Crystal record: Gd2Cr3Co14 (R-3m)

The starting structure is that of Pr2Cr3Co14 (R-3m), with Pr replaced by Gd.

VASP relaxed the atoms and the lattice in PBE+U, with PBE PAW potentials (Cr_pv, Co, Gd), a 520 eV cutoff, Gaussian smearing of 0.1 eV, U = 6 eV on Gd f and 4×4×4 k-points along the computed cell's own vectors. The spins are collinear and spin–orbit coupling is left out, so no moment has an orbital part. An atom's moment is the part within a sphere round it, so the atoms' moments needn't add up to the cell's. In a test, such moments on V to Ni lay typically 0.2 to 0.4 μB from measured ordered moments. In a test, a search of spin orders like the one below ended with antiparallel spins for three in four known antiferromagnets, and with parallel ones for seven in eight ferromagnets.

Computing times, on virtual CPUs of a shared server
Method | k-points | Work | Runs | Total CPU time
PBE+U (VASP) | 4×4×4 | 1 cell of 19 atoms, relaxed | 4 | 4.1 h
A total includes any relaxation, mostly from another method's geometry, and further runs for band edges, spin states, other properties or references, whose cells and meshes can differ.

The PBE+U formation energy is against the pure elements, each relaxed by the same method, and has no fitted corrections. In a test on known compounds, such values lay typically 0.05 eV per atom from measured enthalpies, and over 0.18 in one case of ten. It doesn't show whether the crystal is stable against other compounds.

The crystal is trigonal, R-3m (No. 166, hexagonal axes), with a = 8.326 Å, c = 12.047 Å. These and the sites are of the conventional cell, and the computed one has 19 atoms.

Element | Site | Position | Spin moment in PBE+U (μB)
Cr | 9d | 0, 1/2, 1/2 | 0.68
Co | 18f | 0, 0.2864, 0 | −1.08
Co | 18h | 0.1610, 0.3220, 0.1819 | −1.08
Co | 6c | 0, 0, 0.0974 | −1.29
Gd | 6c | 0, 0, 0.3507 | 6.98

Property | Method and value
Net spin moment of the 19-atom cell | PBE+U gives 1.54 μB
Formation energy | PBE+U gives −0.011 eV/atom
Volume | PBE+U gives 12.69 Å³ per atom

In PBE+U the state given has antiparallel spins that don't cancel, and no gap or one of under 0.1 eV. Its spins started with sizes of 3 μB on Cr, 2.5 μB on Co and 7 μB on Gd. The crystal was first relaxed from a start with the spin of Gd opposed to those of the 3d metals, and one other pattern of signs was then tried at that geometry. The first state is the one given. The other had antiparallel spins that don't cancel, with a net moment of 26.33 μB for this cell, and lay 12 meV per atom of Co, Cr or Gd above it. An order that wasn't tried may lie lower. The relaxation kept the symmetry of the atoms and their starting spins. Any distortions of under 0.02 Å were then averaged out.